Relaxed structures: MgScPdNi

One point defect at a time was put into MgScPdNi: Mg vacancy; Ni vacancy; Pd vacancy. The perfect cell has 32 atoms. Its lattice was held, and the atoms relaxed.

MgScPdNi (F-43m), relaxed in r2SCAN+rVV10:
{"group": "F-43m", "cell": {"a": 6.304}, "sites": [["Mg", "4b", 0, 0, 0.5], ["Ni", "4d", 0.25, 0.25, 0.75], ["Pd", "4c", 0.25, 0.25, 0.25], ["Sc", "4a", 0, 0, 0]]}

A neutral Mg vacancy in MgScPdNi (F-43m), 32-atom cell, relaxed in r2SCAN:
{"group": "F-43m", "cell": {"a": 12.653}, "sites": [["Mg", "4c", 0.25, 0.25, 0.25], ["Mg", "24f", 0, 0, 0.25], ["Ni", "16e", 0.1235, 0.1235, 0.6235], ["Ni", "16e", 0.1259, 0.1259, 0.1259], ["Pd", "16e", 0.1252, 0.1252, 0.8748], ["Pd", "16e", 0.126, 0.126, 0.374], ["Sc", "4a", 0, 0, 0], ["Sc", "4b", 0, 0, 0.5], ["Sc", "24g", 0.0045, 0.25, 0.75]]}

A neutral Mg vacancy in MgScPdNi (F-43m), 32-atom cell, relaxed in PBEsol:
{"group": "F-43m", "cell": {"a": 12.578}, "sites": [["Mg", "4c", 0.25, 0.25, 0.25], ["Mg", "24f", 0, 0, 0.2498], ["Ni", "16e", 0.1244, 0.1244, 0.6244], ["Ni", "16e", 0.1258, 0.1258, 0.1258], ["Pd", "16e", 0.1258, 0.1258, 0.3742], ["Pd", "16e", 0.1261, 0.1261, 0.8739], ["Sc", "4a", 0, 0, 0], ["Sc", "4b", 0, 0, 0.5], ["Sc", "24g", 0.004, 0.25, 0.75]]}

A neutral Mg vacancy in MgScPdNi (F-43m), 32-atom cell, relaxed in r2SCAN+rVV10:
{"group": "F-43m", "cell": {"a": 12.608}, "sites": [["Mg", "4c", 0.25, 0.25, 0.25], ["Mg", "24f", 0, 0, 0.25], ["Ni", "16e", 0.1239, 0.1239, 0.6239], ["Ni", "16e", 0.1259, 0.1259, 0.1259], ["Pd", "16e", 0.1255, 0.1255, 0.8745], ["Pd", "16e", 0.126, 0.126, 0.374], ["Sc", "4a", 0, 0, 0], ["Sc", "4b", 0, 0, 0.5], ["Sc", "24g", 0.0043, 0.25, 0.75]]}

A neutral Ni vacancy in MgScPdNi (F-43m), 32-atom cell, relaxed in r2SCAN:
{"group": "F-43m", "cell": {"a": 12.653}, "sites": [["Mg", "16e", 0.1244, 0.1244, 0.3756], ["Mg", "16e", 0.1246, 0.1246, 0.8754], ["Ni", "4c", 0.25, 0.25, 0.25], ["Ni", "24f", 0, 0, 0.2505], ["Pd", "4a", 0, 0, 0], ["Pd", "4b", 0, 0, 0.5], ["Pd", "24g", 0.0031, 0.25, 0.25], ["Sc", "16e", 0.1247, 0.1247, 0.1247], ["Sc", "16e", 0.1253, 0.1253, 0.6253]]}

A neutral Ni vacancy in MgScPdNi (F-43m), 32-atom cell, relaxed in PBEsol:
{"group": "F-43m", "cell": {"a": 12.578}, "sites": [["Mg", "16e", 0.1244, 0.1244, 0.3756], ["Mg", "16e", 0.1251, 0.1251, 0.8749], ["Ni", "4c", 0.25, 0.25, 0.25], ["Ni", "24f", 0, 0, 0.2505], ["Pd", "4a", 0, 0, 0], ["Pd", "4b", 0, 0, 0.5], ["Pd", "24g", 0.0034, 0.25, 0.25], ["Sc", "16e", 0.1246, 0.1246, 0.1246], ["Sc", "16e", 0.1253, 0.1253, 0.6253]]}

A neutral Ni vacancy in MgScPdNi (F-43m), 32-atom cell, relaxed in r2SCAN+rVV10:
{"group": "F-43m", "cell": {"a": 12.608}, "sites": [["Mg", "16e", 0.1244, 0.1244, 0.3756], ["Mg", "16e", 0.1247, 0.1247, 0.8753], ["Ni", "4c", 0.25, 0.25, 0.25], ["Ni", "24f", 0, 0, 0.2505], ["Pd", "4a", 0, 0, 0], ["Pd", "4b", 0, 0, 0.5], ["Pd", "24g", 0.0033, 0.25, 0.25], ["Sc", "16e", 0.1247, 0.1247, 0.1247], ["Sc", "16e", 0.1255, 0.1255, 0.6255]]}

A neutral Pd vacancy in MgScPdNi (F-43m), 32-atom cell, relaxed in r2SCAN:
{"group": "F-43m", "cell": {"a": 12.653}, "sites": [["Mg", "16e", 0.1248, 0.1248, 0.8752], ["Mg", "16e", 0.1263, 0.1263, 0.3737], ["Ni", "4c", 0.25, 0.25, 0.25], ["Ni", "4d", 0.25, 0.25, 0.75], ["Ni", "24f", 0, 0, 0.2538], ["Pd", "4b", 0, 0, 0.5], ["Pd", "24g", 0.0016, 0.25, 0.25], ["Sc", "16e", 0.1197, 0.1197, 0.1197], ["Sc", "16e", 0.1253, 0.1253, 0.6253]]}

A neutral Pd vacancy in MgScPdNi (F-43m), 32-atom cell, relaxed in PBEsol:
{"group": "F-43m", "cell": {"a": 12.578}, "sites": [["Mg", "16e", 0.1242, 0.1242, 0.8758], ["Mg", "16e", 0.1262, 0.1262, 0.3738], ["Ni", "4c", 0.25, 0.25, 0.25], ["Ni", "4d", 0.25, 0.25, 0.75], ["Ni", "24f", 0, 0, 0.2542], ["Pd", "4b", 0, 0, 0.5], ["Pd", "24g", 0.0014, 0.25, 0.25], ["Sc", "16e", 0.1204, 0.1204, 0.1204], ["Sc", "16e", 0.1255, 0.1255, 0.6255]]}

A neutral Pd vacancy in MgScPdNi (F-43m), 32-atom cell, relaxed in r2SCAN+rVV10:
{"group": "F-43m", "cell": {"a": 12.608}, "sites": [["Mg", "16e", 0.1248, 0.1248, 0.8752], ["Mg", "16e", 0.1263, 0.1263, 0.3737], ["Ni", "4c", 0.25, 0.25, 0.25], ["Ni", "4d", 0.25, 0.25, 0.75], ["Ni", "24f", 0, 0, 0.254], ["Pd", "4b", 0, 0, 0.5], ["Pd", "24g", 0.0016, 0.25, 0.25], ["Sc", "16e", 0.1195, 0.1195, 0.1195], ["Sc", "16e", 0.1254, 0.1254, 0.6254]]}
